Relaxed structures: BiSBr

A uniaxial stress strained BiSBr along [010]. Positive strain is tensile. The atoms and the rest of the lattice relaxed, so that the only stress is the imposed one.

BiSBr (Pnma), relaxed in LDA (CP2K):
{"group": "Pnma", "cell": {"a": 8.047, "b": 4.033, "c": 9.56}, "sites": [["Bi", "4c", 0.145, 0.75, 0.1314], ["Br", "4c", 0.0063, 0.75, 0.6684], ["S", "4c", 0.168, 0.25, 0.9431]]}

BiSBr (Pnma), +0.75% uniaxial strain along [010], relaxed in PBE+D3(BJ) (VASP):
{"group": "Pnma", "cell": {"a": 8.146, "b": 4.084, "c": 9.686}, "sites": [["Bi", "4c", 0.1424, 0.75, 0.1319], ["Br", "4c", 0.0082, 0.75, 0.6721], ["S", "4c", 0.1668, 0.25, 0.9454]]}

BiSBr (Pnma), +0.75% uniaxial strain along [010], relaxed in r2SCAN+D3(BJ) (VASP):
{"group": "Pnma", "cell": {"a": 8.22, "b": 4.084, "c": 9.803}, "sites": [["Bi", "4c", 0.1356, 0.75, 0.1326], ["Br", "4c", 0.0102, 0.75, 0.6752], ["S", "4c", 0.1662, 0.25, 0.9493]]}

BiSBr (Pnma), +0.75% uniaxial strain along [010], relaxed in LDA (CP2K):
{"group": "Pnma", "cell": {"a": 8.035, "b": 4.063, "c": 9.516}, "sites": [["Bi", "4c", 0.1457, 0.75, 0.1312], ["Br", "4c", 0.0047, 0.75, 0.6686], ["S", "4c", 0.1677, 0.25, 0.943]]}

BiSBr (Pnma), +1.5% uniaxial strain along [010], relaxed in PBE+D3(BJ) (VASP):
{"group": "Pnma", "cell": {"a": 8.141, "b": 4.115, "c": 9.634}, "sites": [["Bi", "4c", 0.1429, 0.75, 0.1318], ["Br", "4c", 0.0064, 0.75, 0.672], ["S", "4c", 0.1665, 0.25, 0.9453]]}

BiSBr (Pnma), +1.5% uniaxial strain along [010], relaxed in r2SCAN+D3(BJ) (VASP):
{"group": "Pnma", "cell": {"a": 8.215, "b": 4.114, "c": 9.754}, "sites": [["Bi", "4c", 0.136, 0.75, 0.1325], ["Br", "4c", 0.0085, 0.75, 0.6751], ["S", "4c", 0.1659, 0.25, 0.9493]]}

BiSBr (Pnma), +1.5% uniaxial strain along [010], relaxed in LDA (CP2K):
{"group": "Pnma", "cell": {"a": 8.022, "b": 4.093, "c": 9.471}, "sites": [["Bi", "4c", 0.1464, 0.75, 0.1309], ["Br", "4c", 0.0031, 0.75, 0.6687], ["S", "4c", 0.1674, 0.25, 0.943]]}

BiSBr (Pnma), +2.25% uniaxial strain along [010], relaxed in PBE+D3(BJ) (VASP):
{"group": "Pnma", "cell": {"a": 8.135, "b": 4.145, "c": 9.584}, "sites": [["Bi", "4c", 0.1434, 0.75, 0.1316], ["Br", "4c", 0.0047, 0.75, 0.6719], ["S", "4c", 0.1661, 0.25, 0.9452]]}

BiSBr (Pnma), +2.25% uniaxial strain along [010], relaxed in r2SCAN+D3(BJ) (VASP):
{"group": "Pnma", "cell": {"a": 8.21, "b": 4.145, "c": 9.7}, "sites": [["Bi", "4c", 0.1366, 0.75, 0.1324], ["Br", "4c", 0.0065, 0.75, 0.6749], ["S", "4c", 0.1655, 0.25, 0.9491]]}

BiSBr (Pnma), +2.25% uniaxial strain along [010], relaxed in LDA (CP2K):
{"group": "Pnma", "cell": {"a": 8.009, "b": 4.123, "c": 9.426}, "sites": [["Bi", "4c", 0.1473, 0.75, 0.1306], ["Br", "4c", 0.0014, 0.75, 0.6689], ["S", "4c", 0.1671, 0.25, 0.9429]]}

BiSBr (Pnma), +2.25% uniaxial strain along [010], other dimensions held, relaxed in PBE+D3(BJ) (VASP):
{"group": "Pnma", "cell": {"a": 8.154, "b": 4.145, "c": 9.731}, "sites": [["Bi", "4c", 0.1404, 0.75, 0.1312], ["Br", "4c", 0.007, 0.75, 0.6748], ["S", "4c", 0.1672, 0.25, 0.9474]]}

BiSBr (Pnma), +2.25% uniaxial strain along [010], other dimensions held, relaxed in r2SCAN+D3(BJ) (VASP):
{"group": "Pnma", "cell": {"a": 8.225, "b": 4.145, "c": 9.85}, "sites": [["Bi", "4c", 0.1337, 0.75, 0.1318], ["Br", "4c", 0.0089, 0.75, 0.6781], ["S", "4c", 0.1665, 0.25, 0.9512]]}

BiSBr (Pnma), +2.25% uniaxial strain along [010], other dimensions held, relaxed in LDA (CP2K):
{"group": "Pnma", "cell": {"a": 8.047, "b": 4.123, "c": 9.56}, "sites": [["Bi", "4c", 0.1435, 0.75, 0.1309], ["Br", "4c", 0.004, 0.75, 0.6712], ["S", "4c", 0.1681, 0.25, 0.9452]]}
